Computed properties of Ti2TaNbO8 (Immm)

Ti2TaNbO8 was modelled from TiNbO4 (Cmmm; itself made from NbO2 by substitution) by replacing 50% of the Nb by Ta in an ordered pattern.

The geometry is from PBE (VASP, 520 eV cutoff) under symmetry constraints. Single-point runs followed with LAK (VASP). Values from the machine-learned potential MACE-MPA-0 follow a separate relaxation.

Computing times, on virtual CPUs of a shared server
Method | k-points | One run
PBE (VASP) | 7×7×7 | 2.7 min on 8 CPUs
LAK (VASP) | 7×7×7 | 12 min on 8 CPUs
MACE-MPA-0 | n/a | under 1 s on 1 CPU
One run is the wall time to compute the 12-atom cell from scratch, at fixed geometry with those k-points, plus any analysis of its bands, orbitals and charges, which differs between methods.

The density of states is a broadened average over interpolated bands, and can be 20% or more from the value at the Fermi level itself. PBE often misses the gap of magnetic compounds like this one. Bulk Ti2TaNbO8 was computed with parallel spins. At its relaxed geometry under PBE, one antiparallel start ends within 15 meV per magnetic atom, so the true order is left open. The k-mesh alone can make changes of about 3% in the density of states, so its trend here is hardly resolved.

data_Ti2TaNbO8
_symmetry_space_group_name_H-M 'Immm'
_symmetry_Int_Tables_number 71
_cell_length_a 6.032
_cell_length_b 6.672
_cell_length_c 6.804
_cell_angle_alpha 90
_cell_angle_beta 90
_cell_angle_gamma 90
loop_
_atom_site_label
_atom_site_fract_x
_atom_site_fract_y
_atom_site_fract_z
O1 0.2534 0 0.2987
O2 0 0.1974 0
O3 0.5 0.1971 0
Ti1 0.2514 0 0
Ta1 0 0.5 0
Nb1 0 0 0.5

Property | Method and value
Formation energy (eV/atom) | PBE gives −2.841, MACE-MPA-0 gives −2.958
Spin moment per atom (μB) | PBE gives 0.12, LAK gives 0.17
Volume per atom (Å³) | PBE gives 11.41, MACE-MPA-0 gives 11.49
Bulk modulus (GPa) | MACE-MPA-0 gives 196
Density of states within 0.4 eV of E_F (states/eV per atom) | PBE gives 0.48, LAK gives 0.35

It has no band gap in PBE, and the states at the Fermi level are mainly Ti d and Nb d.

At 0 K, MACE-MPA-0 finds no imaginary vibration at the zone centre. Its PBE energy of mixing from TiNbO4 and TiTaO4 in the Cmmm structure is −3 meV/atom.